Relaxed structures: Zn4Sn4PNAs6

In Zn4Sn4PNAs6, every Zn atom was replaced by Cd or Hg. Each began in the structure of Zn4Sn4PNAs6, and the atoms and the lattice relaxed within its symmetry.

Zn4Sn4PNAs6 (P1), relaxed in r2SCAN (VASP) (doubtful: the result may have an error that comes from the set-up or the analysis):
16
Lattice="6.3307 -2.8639 -0.0154 3.8055 2.8641 5.0938 -2.5277 -5.7334 5.114" pbc="T T T"
Zn 4.536 -2.684 0.996
N 5.08 -1.44 2.558
Sn 3.361 -0.216 3.118
As 1.195 -1.433 3.918
Zn 5.651 -2.658 4.136
As 3.82 -4.245 5.093
As 3.769 1.492 5.088
Zn 1.878 -2.878 5.772
As 6.468 -1.439 6.187
As 0.048 -4.415 6.271
Sn 4.426 -0.097 7.012
Sn 4.275 -5.961 7.116
P 2.537 -1.628 7.637
Sn 6.957 -2.983 8.223
As 4.998 -4.424 9.127
Zn 3.149 -2.912 9.491

Hg4Sn4PNAs6 (P1), relaxed in r2SCAN (VASP) (doubtful: the result may have an error that comes from the set-up or the analysis):
16
Lattice="6.4772 -3.0222 -0.0626 3.8603 3.0327 5.3429 -2.6177 -6.0362 5.384" pbc="T T T"
Hg 4.564 -2.8 1.039
N 5.206 -1.274 2.677
Sn 3.462 -0.179 3.25
As 1.346 -1.583 3.933
Hg 5.853 -2.919 4.379
As 3.765 1.445 5.303
As 3.879 -4.603 5.354
Hg 1.838 -3.035 6.099
As 6.496 -1.548 6.612
As -0.103 -4.682 6.716
Sn 4.478 -0.064 7.29
Sn 4.328 -6.242 7.447
P 2.539 -1.506 8.001
Sn 7.073 -3.097 8.651
As 5.14 -4.664 9.413
Hg 3.137 -3.051 9.898

Cd4Sn4PNAs6 (P1), held on the lattice of Zn4Sn4PNAs6, relaxed in PBEsol (VASP) (doubtful: the result may have an error that comes from the set-up or the analysis):
16
Lattice="6.3017 -2.8553 -0.0089 3.7938 2.8567 5.0812 -2.5112 -5.7168 5.0938" pbc="T T T"
Cd 4.688 -2.739 1.158
N 5.038 -1.206 2.685
Sn 3.251 -0.286 3.272
As 1.165 -1.637 3.928
Cd 5.676 -2.68 4.219
As 3.901 1.628 4.838
As 3.842 -4.309 5.189
Cd 1.58 -3.286 5.862
As 6.469 -1.444 6.323
As -0.399 -4.764 6.417
Sn 4.52 0.102 6.781
P 2.516 -1.314 7.147
Sn 4.249 -5.856 7.228
Sn 7.008 -2.969 8.29
Cd 3.343 -2.625 8.994
As 5.114 -4.414 9.168
